Orthorhombic HfScV2Al4Sb4 from first principles

This crystal was modelled from ScVAl2Sb2 (F222; itself made from TiSi2 by substitution) by making a 1 + 1 superlattice of Sc and Hf (010) planes (on the ordered crystal's own axes).

Method
Structure relaxed by PBEsol in the program Quantum ESPRESSO. Also run on that structure: r2SCAN (VASP). Relaxed separately: the machine-learned potential MACE-MPA-0 and PBE (GPAW).

Computing times, on virtual CPUs of a shared server
Method | k-points | One run
PBEsol (Quantum ESPRESSO) | 8×8×4 | 3 min on 16 CPUs
PBE (GPAW) | 8×8×4 | not given
r2SCAN (VASP) | 8×8×4 | not given
MACE-MPA-0 | n/a | 1.1 s on 1 CPU
One run is the wall time to compute the 12-atom cell from scratch, at fixed geometry with those k-points, plus any analysis of its bands, orbitals and charges, which differs between methods.

The density of states is a broadened average over interpolated bands, and can be 20% or more from the value at the Fermi level itself.

Structure
Orthorhombic, C222 (No. 21), with a = 5.309 Å, b = 9.260 Å, c = 9.031 Å
Al 4k (1/4, 3/4, 0.072), 4k (1/4, 1/4, 0.569)
Hf 2b (0, 1/2, 0)
Sc 2d (0, 0, 1/2)
V 4k (1/4, 1/4, 0.249)
Sb 4j (0, 1/2, 0.334), 4i (0, 0, 0.167)

Stability
At 0 K, MACE-MPA-0 finds it unstable, with imaginary vibration at the zone centre (down to 48i cm⁻¹).

Properties
Property | Method and value
Formation energy (eV/atom) | PBEsol gives −0.196, MACE-MPA-0 gives −0.102, PBE gives −0.161
Volume per atom (Å³) | PBEsol gives 18.50, MACE-MPA-0 gives 19.39, PBE gives 19.15
Density of states within 0.4 eV of E_F (states/eV per atom) | PBEsol gives 0.53, r2SCAN gives 0.48, PBE gives 0.56

It has no band gap in PBEsol, and the states at the Fermi level are mainly V d.